Relaxed structures: Sn2GeS2Se4

The amount of As in a sheet of Sn2GeS2Se4 was varied, by putting it in place of one Se atom (site 1 of 4) in cells of 27, 18 and 9 atoms. In each cell the atoms and the in-plane lattice relaxed.

As substituting for Se (site 1 of 4) in a sheet of Sn2GeS2Se4, 8.33% As, relaxed in PBEsol (GPAW):
27
Lattice="8.2901 7.2655 0 -10.3964 3.6644 0 0 0 16.2122" pbc="T T F"
S -4.79 2.761 6.493
S -8.451 4.039 6.549
Se -2.106 5.262 6.486
S -5.527 6.586 6.493
Se -1.565 1.602 6.594
Se -2.964 8.861 6.594
S 1.314 4.026 6.678
S 4.123 6.463 6.739
S 0.61 7.681 6.678
Ge -4.326 4.834 7.254
Sn -6.964 2.463 8.026
Sn -7.656 6.055 8.026
Sn 2.019 6.057 8.122
Sn -0.768 3.597 8.194
Ge 5.412 4.928 8.154
Sn -1.483 7.305 8.194
Sn 8.229 7.254 8.151
Ge 4.75 8.366 8.154
Se 3.476 4.445 9.688
As -4.615 4.778 9.663
Se 6.049 6.834 9.705
Se 2.773 8.095 9.688
Se 0.662 2.006 9.784
Se -0.082 5.652 9.759
Se -0.747 9.314 9.784
Se -2.858 3.101 9.879
Se -3.607 6.989 9.879

As substituting for Se (site 1 of 4) in a sheet of Sn2GeS2Se4, 12.5% As, spin-polarized, relaxed in PBEsol (GPAW):
18
Lattice="9.751 0.0893 0 -1.3304 7.3046 0 0 0 16.2122" pbc="T T F"
S 4.159 6.515 6.443
Se 8.285 1.651 6.489
S 4.889 3.049 6.496
Se 7.647 5.361 6.585
S 2.042 0.362 6.729
S 1.377 3.738 6.749
Ge 6.041 1.278 7.248
Sn 1.966 5.87 7.835
Ge 5.495 4.953 8.053
Sn 8.927 3.694 8.247
Sn 8.364 7.367 8.2
Sn 2.888 2.392 8.455
As 5.806 1.182 9.677
Se 3.47 4.932 9.694
Se 0.029 5.669 9.771
Se 6.299 6.861 9.844
Se 0.506 1.984 9.862
Se 6.682 3.429 9.896

As substituting for Se (site 1 of 4) in a sheet of Sn2GeS2Se4, 25% As, spin-polarized, relaxed in PBEsol (GPAW):
9
Lattice="9.5128 -0.0786 0 -0.7104 3.6866 0 0 0 16.2122" pbc="T T F"
S 4.585 2.795 6.041
Se 8.115 1.564 6.608
S 2.06 0.397 6.977
Ge 5.833 1.124 7.029
Sn 2.656 2.424 8.388
Sn 8.678 3.584 8.468
As 5.165 0.995 9.448
Se 0.609 2.029 10.119
Se 6.311 3.128 10.058
